Computed properties of MnRh2Ni6 (C2/m)

The starting structure is a calculated one from the Alexandria database (agm005674748).

Our DFT code relaxed the cell in PBEsol, with our DFT code's soft PAW datasets, plane waves to 420 eV, Gaussian smearing of 0.1 eV. That geometry also served for the hybrid HSE06 (our DFT code). A copy was also relaxed with the machine-learned potential SevenNet-0 and r2SCAN (our DFT code).

Computing times, on virtual CPUs of a shared AMD EPYC server
Method | k-points | One run
PBEsol (our DFT code) | 10×10×6 | 1.8 min on 2 CPUs
r2SCAN (our DFT code) | 10×10×6 | 75 s on 2 CPUs
TM (VASP) | 10×10×6 | not given
HSE06 (our DFT code) | 10×10×6 | 1.7 min on 16 CPUs
HISS (our DFT code) | 10×10×6 | 2.1 min on 16 CPUs
SevenNet-0 | n/a | under 1 s on 1 CPU
PBEsol+DMFT (w2dynamics) | 10×10×6 | not given
One run is the wall time to compute the 9-atom cell from scratch, at fixed geometry with those k-points, plus any analysis of its bands, orbitals and charges, which differs between methods. DMFT's k-points and times are for primitive cells, which can have fewer atoms, and one run covers its bands and all the iterations of its loop.

The formation energy's elemental references include antiferromagnetic fcc Mn. HSE06 tends to make a metal's bands too wide and its moments too large, so a GGA is often nearer to measurement. The density of states is a broadened average over interpolated bands, and can be 20% or more from the value at the Fermi level itself. Bulk MnRh2Ni6 was computed with parallel spins. At its relaxed geometry under PBEsol, the lower of two antiparallel starts ends within 15 meV per magnetic atom, so the true order is left open.

Property | Method and value
Formation energy (eV/atom) | PBEsol gives −0.003, SevenNet-0 gives 0.010
Spin moment per atom (μB) | PBEsol gives 0.64, HSE06 gives 1.14, r2SCAN gives 1.07
Volume per atom (Å³) | PBEsol gives 11.28, SevenNet-0 gives 11.77
Bulk modulus (GPa) | SevenNet-0 gives 193
Density of states at E_F (states/eV per atom) | PBEsol gives 1.65, HSE06 gives 0.37, r2SCAN gives 0.98

It has no band gap in PBEsol, and the states at the Fermi level are mainly Ni d and Rh d. It has none in HSE06 or HISS either. Dynamical mean-field theory (PBEsol+DMFT in w2dynamics; U = 6 eV and J = 0.76 eV on Mn d; U = 8.5 eV and J = 0.93 eV on Ni d; U = 4.5 eV and J = 0.67 eV on Rh d) describes the paramagnet at 600 K. Such results depend on U and J. The paramagnet is a metal whose carriers scatter off the localised d electrons of Mn, so no mass enhancement is given. It has unscreened d moments of up to 3.1 μB.

At 0 K, SevenNet-0 finds no imaginary vibration in a supercell of 72 atoms.

data_MnRh2Ni6
_symmetry_space_group_name_H-M 'C2/m'
_symmetry_Int_Tables_number 12
_cell_length_a 10.733
_cell_length_b 3.53
_cell_length_c 5.656
_cell_angle_alpha 90
_cell_angle_beta 108.59
_cell_angle_gamma 90
loop_
_atom_site_label
_atom_site_fract_x
_atom_site_fract_y
_atom_site_fract_z
Mn1 0 0 0
Ni1 0.1156 0 0.6761
Ni2 0.224 0 0.3316
Ni3 0.6693 0 0.0004
Rh1 0.5558 0 0.3302